Relaxed structures: Sc2InS

Films of Sc2InS with (11-20) faces were cut to different thicknesses. Each has the bulk's composition, and bare surfaces. Indices refer to the conventional cell of the ordered crystal (R3m). The in-plane lattice was held at the bulk's, and all atoms relaxed.

Sc2InS (R3m), relaxed in vdW-DF3-opt2 (Quantum ESPRESSO):
{"group": "R3m", "cell": {"a": 3.529, "c": 22.921}, "sites": [["In", "3a", 0, 0, 0.5645], ["S", "3a", 0, 0, 0.3966], ["Sc", "3a", 0, 0, 0.7957], ["Sc", "3a", 0, 0, 0.9994]]}

Sc2InS (R3m), relaxed in r2SCAN+SOC (our DFT code):
{"group": "R3m", "cell": {"a": 3.551, "c": 23.051}, "sites": [["In", "3a", 0, 0, 0.4356], ["S", "3a", 0, 0, 0.6034], ["Sc", "3a", 0, 0, 0.0004], ["Sc", "3a", 0, 0, 0.2044]]}

The (11-20) surface of Sc2InS (R3m), 3.5 Å film, relaxed in r2SCAN (our DFT code):
8
Lattice="7.9563 -0.0089 0 -1.5785 5.9452 0 0 0 14.7535" pbc="T T F"
S 0.145 5.21 6.242
Sc 2.615 1.558 6.783
Sc -0.746 2.916 6.783
In 5.307 0.746 7.377
In 4.518 3.719 7.377
Sc 1.826 4.53 7.97
Sc -1.535 5.889 7.97
S 0.934 2.237 8.512

The (11-20) surface of Sc2InS (R3m), 3.5 Å film, relaxed in PBEsol (our DFT code):
8
Lattice="7.889 -0.0004 0 -1.5589 5.8712 0 0 0 14.7535" pbc="T T F"
S 0.149 5.146 6.207
Sc 2.549 1.556 6.768
Sc -0.691 2.865 6.768
In 5.263 0.743 7.377
In 4.484 3.678 7.377
Sc 1.769 4.492 7.985
Sc -1.47 5.801 7.985
S 0.929 2.211 8.547

The (11-20) surface of Sc2InS (R3m), 3.5 Å film, relaxed in vdW-DF3-opt2 (Quantum ESPRESSO):
8
Lattice="7.9074 -0.0085 0 -1.5686 5.9078 0 0 0 14.7535" pbc="T T F"
S 0.144 5.177 6.201
Sc 2.559 1.566 6.761
Sc -0.702 2.879 6.761
In 5.275 0.742 7.377
In 4.49 3.696 7.377
Sc 1.775 4.52 7.993
Sc -1.486 5.833 7.993
S 0.929 2.223 8.552

The (11-20) surface of Sc2InS (R3m), 3.5 Å film, relaxed in r2SCAN+SOC (our DFT code):
8
Lattice="7.9526 -0.0099 0 -1.5786 5.9453 0 0 0 14.7535" pbc="T T F"
S 0.144 5.209 6.242
Sc 2.615 1.557 6.783
Sc -0.747 2.916 6.783
In 5.305 0.745 7.377
In 4.515 3.718 7.377
Sc 1.825 4.53 7.97
Sc -1.537 5.889 7.97
S 0.934 2.237 8.511

The (11-20) surface of Sc2InS (R3m), 5.3 Å film, relaxed in r2SCAN (our DFT code):
12
Lattice="7.9563 -0.0089 0 -1.5785 5.9452 0 0 0 16.5071" pbc="T T F"
S 0.09 5.264 6.239
In 5.524 0.388 6.717
Sc 2.81 1.535 6.73
Sc 6.927 3.041 6.714
S 0.882 2.365 8.254
In 4.465 3.7 8.254
Sc 1.656 4.769 8.254
Sc -1.408 5.926 8.254
In 5.524 0.388 9.79
Sc 2.81 1.535 9.777
Sc 6.927 3.041 9.793
S 0.09 5.264 10.268

The (11-20) surface of Sc2InS (R3m), 5.3 Å film, relaxed in PBEsol (our DFT code):
12
Lattice="7.889 -0.0004 0 -1.5589 5.8712 0 0 0 16.5071" pbc="T T F"
S 0.105 5.21 6.263
In 5.45 0.4 6.735
Sc 2.745 1.548 6.727
Sc 6.92 3.011 6.72
S 0.882 2.321 8.254
In 4.453 3.622 8.254
Sc 1.647 4.681 8.254
Sc -1.391 5.841 8.254
In 5.45 0.4 9.773
Sc 2.745 1.548 9.78
Sc 6.92 3.011 9.787
S 0.105 5.21 10.244

The (11-20) surface of Sc2InS (R3m), 5.3 Å film, relaxed in vdW-DF3-opt2 (Quantum ESPRESSO):
12
Lattice="7.9074 -0.0085 0 -1.5686 5.9078 0 0 0 16.5071" pbc="T T F"
S 0.093 5.241 6.25
In 5.483 0.383 6.706
Sc 2.774 1.546 6.725
Sc 6.903 3.025 6.712
S 0.874 2.342 8.254
In 4.448 3.646 8.254
Sc 1.652 4.726 8.254
Sc -1.406 5.878 8.254
In 5.483 0.383 9.801
Sc 2.774 1.546 9.782
Sc 6.903 3.025 9.795
S 0.093 5.241 10.257

The (11-20) surface of Sc2InS (R3m), 5.3 Å film, relaxed in r2SCAN+SOC (our DFT code):
12
Lattice="7.9526 -0.0099 0 -1.5786 5.9453 0 0 0 16.5071" pbc="T T F"
S 0.089 5.264 6.239
In 5.522 0.387 6.718
Sc 2.81 1.535 6.73
Sc 6.921 3.04 6.715
S 0.881 2.365 8.254
In 4.462 3.701 8.254
Sc 1.655 4.769 8.254
Sc -1.407 5.926 8.254
In 5.522 0.387 9.789
Sc 2.81 1.535 9.778
Sc 6.921 3.04 9.792
S 0.089 5.264 10.268

The (11-20) surface of Sc2InS (R3m), 7.0 Å film, relaxed in r2SCAN (our DFT code):
16
Lattice="7.9563 -0.0089 0 -1.5785 5.9452 0 0 0 18.2606" pbc="T T F"
S 0.071 5.273 6.264
Sc 2.817 1.505 6.712
Sc 6.957 3.045 6.687
In 5.489 0.455 6.892
S 0.9 2.347 8.097
In 4.548 3.518 8.298
Sc 1.699 4.725 8.256
Sc -1.462 5.928 8.266
In 5.338 0.545 9.962
Sc 2.488 1.752 10.004
Sc -0.672 2.955 9.994
S 0.111 5.319 10.164
In 4.7 3.428 11.368
Sc 2.028 4.478 11.549
Sc 7.746 0.073 11.573
S 0.86 2.301 11.997

The (11-20) surface of Sc2InS (R3m), 7.0 Å film, relaxed in PBEsol (our DFT code):
16
Lattice="7.889 -0.0004 0 -1.5589 5.8712 0 0 0 18.2606" pbc="T T F"
S 0.078 5.22 6.288
Sc 2.742 1.521 6.705
Sc 6.956 3.007 6.702
In 5.415 0.481 6.925
S 0.905 2.311 8.147
Sc 1.695 4.656 8.245
In 4.529 3.447 8.288
Sc -1.449 5.85 8.276
In 5.308 0.511 9.973
Sc 2.475 1.721 10.015
Sc -0.67 2.914 9.984
S 0.126 5.247 10.114
In 4.636 3.416 11.336
Sc 7.735 0.072 11.559
Sc 1.962 4.456 11.556
S 0.857 2.284 11.972

The (11-20) surface of Sc2InS (R3m), 7.0 Å film, relaxed in vdW-DF3-opt2 (Quantum ESPRESSO):
16
Lattice="7.9074 -0.0085 0 -1.5686 5.9078 0 0 0 18.2606" pbc="T T F"
S 0.064 5.253 6.28
Sc 2.786 1.515 6.707
Sc 6.927 3.027 6.691
In 5.458 0.435 6.852
S 0.896 2.332 8.121
In 4.528 3.478 8.318
Sc 1.698 4.698 8.252
Sc -1.464 5.889 8.274
In 5.312 0.524 9.943
Sc 2.482 1.744 10.009
Sc -0.68 2.936 9.987
S 0.112 5.286 10.14
In 4.673 3.389 11.408
Sc 7.711 0.073 11.569
Sc 2.002 4.469 11.554
S 0.849 2.299 11.98

The (11-20) surface of Sc2InS (R3m), 7.0 Å film, relaxed in r2SCAN+SOC (our DFT code):
16
Lattice="7.9526 -0.0099 0 -1.5786 5.9453 0 0 0 18.2606" pbc="T T F"
S 0.07 5.273 6.264
Sc 2.816 1.505 6.712
Sc 6.952 3.044 6.687
In 5.486 0.456 6.895
S 0.899 2.346 8.097
In 4.546 3.517 8.297
Sc 1.698 4.724 8.257
Sc -1.462 5.927 8.266
In 5.335 0.545 9.963
Sc 2.488 1.752 10.004
Sc -0.673 2.955 9.994
S 0.11 5.319 10.164
In 4.697 3.428 11.366
Sc 2.027 4.478 11.549
Sc 7.742 0.071 11.573
S 0.86 2.3 11.997

The (11-20) surface of Sc2InS (R3m), 8.8 Å film, relaxed in r2SCAN (our DFT code):
20
Lattice="7.9563 -0.0089 0 -1.5785 5.9452 0 0 0 20.0141" pbc="T T F"
S 0.085 5.286 6.241
Sc 2.78 1.566 6.711
Sc 6.975 3.046 6.699
In 5.455 0.49 6.941
S 0.892 2.347 8.185
Sc 1.725 4.722 8.197
Sc -1.469 5.929 8.207
In 4.539 3.543 8.256
In 5.479 0.221 10.007
Sc 2.648 1.687 10.007
Sc 7.128 2.951 10.007
S 0.099 5.291 10.007
S 0.892 2.347 11.829
In 4.539 3.543 11.758
Sc 1.725 4.722 11.817
Sc -1.469 5.929 11.807
In 5.455 0.49 13.073
Sc 2.78 1.566 13.303
Sc 6.975 3.046 13.315
S 0.085 5.286 13.773

The (11-20) surface of Sc2InS (R3m), 8.8 Å film, relaxed in PBEsol (our DFT code):
20
Lattice="7.889 -0.0004 0 -1.5589 5.8712 0 0 0 20.0141" pbc="T T F"
S 0.097 5.232 6.27
Sc 2.698 1.579 6.714
Sc 6.977 3.011 6.724
In 5.373 0.54 7.016
S 0.89 2.307 8.235
Sc 1.712 4.646 8.202
Sc -1.447 5.844 8.219
In 4.519 3.473 8.272
In 5.44 0.21 10.007
Sc 2.622 1.674 10.007
Sc 7.082 2.919 10.007
S 0.117 5.228 10.007
In 4.519 3.473 11.742
S 0.89 2.307 11.78
Sc 1.712 4.646 11.812
Sc -1.447 5.844 11.795
In 5.373 0.54 12.998
Sc 2.698 1.579 13.3
Sc 6.977 3.011 13.29
S 0.097 5.232 13.744

The (11-20) surface of Sc2InS (R3m), 8.8 Å film, relaxed in vdW-DF3-opt2 (Quantum ESPRESSO):
20
Lattice="7.9074 -0.0085 0 -1.5686 5.9078 0 0 0 20.0141" pbc="T T F"
S 0.08 5.265 6.262
Sc 2.756 1.571 6.715
Sc 6.937 3.029 6.707
In 5.428 0.461 6.907
S 0.883 2.329 8.2
Sc 1.722 4.691 8.195
Sc -1.47 5.886 8.224
In 4.519 3.496 8.302
In 5.436 0.269 10.007
Sc 2.621 1.69 10.007
Sc 7.093 2.936 10.007
S 0.11 5.261 10.007
In 4.519 3.496 11.712
S 0.883 2.329 11.814
Sc 1.722 4.691 11.819
Sc -1.47 5.886 11.79
In 5.428 0.461 13.107
Sc 2.756 1.571 13.299
Sc 6.937 3.029 13.307
S 0.08 5.265 13.752

The (11-20) surface of Sc2InS (R3m), 8.8 Å film, relaxed in r2SCAN+SOC (our DFT code):
20
Lattice="7.9526 -0.0099 0 -1.5786 5.9453 0 0 0 20.0141" pbc="T T F"
S 0.085 5.286 6.241
Sc 2.778 1.567 6.71
Sc 6.972 3.044 6.699
In 5.451 0.493 6.944
S 0.891 2.347 8.186
Sc 1.724 4.722 8.197
Sc -1.47 5.929 8.206
In 4.537 3.544 8.252
In 5.479 0.214 10.007
Sc 2.649 1.686 10.007
Sc 7.122 2.949 10.007
S 0.098 5.291 10.007
S 0.891 2.347 11.828
In 4.537 3.544 11.762
Sc 1.724 4.722 11.817
Sc -1.47 5.929 11.808
In 5.451 0.493 13.07
Sc 2.778 1.567 13.304
Sc 6.972 3.044 13.315
S 0.085 5.286 13.773
